Relaxed structures: TiPt3

The amount of In in TiPt3 was varied, by putting it in place of one Pt atom in cells of 32, 16 and 8 atoms. In each cell the atoms and the lattice relaxed.

TiPt3 (Pm-3m), relaxed in r2SCAN+D3(BJ) (our DFT code):
{"group": "Pm-3m", "cell": {"a": 3.902}, "sites": [["Pt", "3c", 0, 0.5, 0.5], ["Ti", "1a", 0, 0, 0]]}

In substituting for Pt in TiPt3 (Pm-3m), 4.17% In, relaxed in r2SCAN (our DFT code):
{"group": "P4/mmm", "cell": {"a": 7.901, "c": 7.809}, "sites": [["In", "1a", 0, 0, 0], ["Pt", "1b", 0, 0, 0.5], ["Pt", "1c", 0.5, 0.5, 0], ["Pt", "1d", 0.5, 0.5, 0.5], ["Pt", "2e", 0, 0.5, 0.5], ["Pt", "2f", 0, 0.5, 0], ["Pt", "8s", 0, 0.2527, 0.2488], ["Pt", "8t", 0.2495, 0.5, 0.2512], ["Ti", "4j", 0.2606, 0.2606, 0], ["Ti", "4k", 0.2485, 0.2485, 0.5]]}

In substituting for Pt in TiPt3 (Pm-3m), 4.17% In, relaxed in PBEsol (our DFT code):
{"group": "P4/mmm", "cell": {"a": 7.854, "c": 7.772}, "sites": [["In", "1a", 0, 0, 0], ["Pt", "1b", 0, 0, 0.5], ["Pt", "1c", 0.5, 0.5, 0], ["Pt", "1d", 0.5, 0.5, 0.5], ["Pt", "2e", 0, 0.5, 0.5], ["Pt", "2f", 0, 0.5, 0], ["Pt", "8s", 0, 0.2528, 0.2494], ["Pt", "8t", 0.2496, 0.5, 0.2511], ["Ti", "4j", 0.26, 0.26, 0], ["Ti", "4k", 0.2485, 0.2485, 0.5]]}

In substituting for Pt in TiPt3 (Pm-3m), 4.17% In, relaxed in r2SCAN+D3(BJ) (our DFT code):
{"group": "P4/mmm", "cell": {"a": 7.861, "c": 7.771}, "sites": [["In", "1a", 0, 0, 0], ["Pt", "1b", 0, 0, 0.5], ["Pt", "1c", 0.5, 0.5, 0], ["Pt", "1d", 0.5, 0.5, 0.5], ["Pt", "2e", 0, 0.5, 0.5], ["Pt", "2f", 0, 0.5, 0], ["Pt", "8s", 0, 0.2526, 0.2487], ["Pt", "8t", 0.2496, 0.5, 0.2512], ["Ti", "4j", 0.2602, 0.2602, 0], ["Ti", "4k", 0.2485, 0.2485, 0.5]]}

In substituting for Pt in TiPt3 (Pm-3m), 4.17% In, relaxed in HSE06 (our DFT code):
{"group": "P4/mmm", "cell": {"a": 7.884, "c": 7.774}, "sites": [["In", "1a", 0, 0, 0], ["Pt", "1b", 0, 0, 0.5], ["Pt", "1c", 0.5, 0.5, 0], ["Pt", "1d", 0.5, 0.5, 0.5], ["Pt", "2e", 0, 0.5, 0.5], ["Pt", "2f", 0, 0.5, 0], ["Pt", "8s", 0, 0.2529, 0.2485], ["Pt", "8t", 0.2494, 0.5, 0.251], ["Ti", "4j", 0.2612, 0.2612, 0], ["Ti", "4k", 0.2479, 0.2479, 0.5]]}

In substituting for Pt in TiPt3 (Pm-3m), 8.33% In, relaxed in r2SCAN (our DFT code):
{"group": "I4/mmm", "cell": {"a": 7.96, "c": 7.785}, "sites": [["In", "2a", 0, 0, 0], ["Pt", "2b", 0, 0, 0.5], ["Pt", "4c", 0, 0.5, 0], ["Pt", "16n", 0, 0.2538, 0.247], ["Ti", "8h", 0.2375, 0.2375, 0.5]]}

In substituting for Pt in TiPt3 (Pm-3m), 8.33% In, relaxed in PBEsol (our DFT code):
{"group": "I4/mmm", "cell": {"a": 7.908, "c": 7.756}, "sites": [["In", "2a", 0, 0, 0], ["Pt", "2b", 0, 0, 0.5], ["Pt", "4c", 0, 0.5, 0], ["Pt", "16n", 0, 0.2538, 0.2478], ["Ti", "8h", 0.2382, 0.2382, 0.5]]}

In substituting for Pt in TiPt3 (Pm-3m), 8.33% In, relaxed in r2SCAN+D3(BJ) (our DFT code):
{"group": "I4/mmm", "cell": {"a": 7.917, "c": 7.749}, "sites": [["In", "2a", 0, 0, 0], ["Pt", "2b", 0, 0, 0.5], ["Pt", "4c", 0, 0.5, 0], ["Pt", "16n", 0, 0.2536, 0.2469], ["Ti", "8h", 0.238, 0.238, 0.5]]}

In substituting for Pt in TiPt3 (Pm-3m), 8.33% In, relaxed in HSE06 (our DFT code):
{"group": "I4/mmm", "cell": {"a": 7.954, "c": 7.738}, "sites": [["In", "2a", 0, 0, 0], ["Pt", "2b", 0, 0, 0.5], ["Pt", "4c", 0, 0.5, 0], ["Pt", "16n", 0, 0.2543, 0.2465], ["Ti", "8h", 0.2362, 0.2362, 0.5]]}

In substituting for Pt in TiPt3 (Pm-3m), 16.7% In, relaxed in r2SCAN (our DFT code):
{"group": "I4/mmm", "cell": {"a": 5.663, "c": 7.863}, "sites": [["In", "2b", 0, 0, 0.5], ["Pt", "2a", 0, 0, 0], ["Pt", "8f", 0.25, 0.25, 0.25], ["Ti", "4c", 0, 0.5, 0]]}

In substituting for Pt in TiPt3 (Pm-3m), 16.7% In, relaxed in PBEsol (our DFT code):
{"group": "I4/mmm", "cell": {"a": 5.62, "c": 7.844}, "sites": [["In", "2b", 0, 0, 0.5], ["Pt", "2a", 0, 0, 0], ["Pt", "8f", 0.25, 0.25, 0.25], ["Ti", "4c", 0, 0.5, 0]]}

In substituting for Pt in TiPt3 (Pm-3m), 16.7% In, relaxed in r2SCAN+D3(BJ) (our DFT code):
{"group": "I4/mmm", "cell": {"a": 5.632, "c": 7.828}, "sites": [["In", "2b", 0, 0, 0.5], ["Pt", "2a", 0, 0, 0], ["Pt", "8f", 0.25, 0.25, 0.25], ["Ti", "4c", 0, 0.5, 0]]}

In substituting for Pt in TiPt3 (Pm-3m), 16.7% In, relaxed in HSE06 (our DFT code):
{"group": "I4/mmm", "cell": {"a": 5.656, "c": 7.833}, "sites": [["In", "2b", 0, 0, 0.5], ["Pt", "2a", 0, 0, 0], ["Pt", "8f", 0.25, 0.25, 0.25], ["Ti", "4c", 0, 0.5, 0]]}

In substituting for Pt in TiPt3 (Pm-3m), 16.7% In, relaxed in rev-vdW-DF2 (CP2K):
{"group": "I4/mmm", "cell": {"a": 5.677, "c": 7.915}, "sites": [["In", "2b", 0, 0, 0.5], ["Pt", "2a", 0, 0, 0], ["Pt", "8f", 0.25, 0.25, 0.25], ["Ti", "4c", 0, 0.5, 0]]}
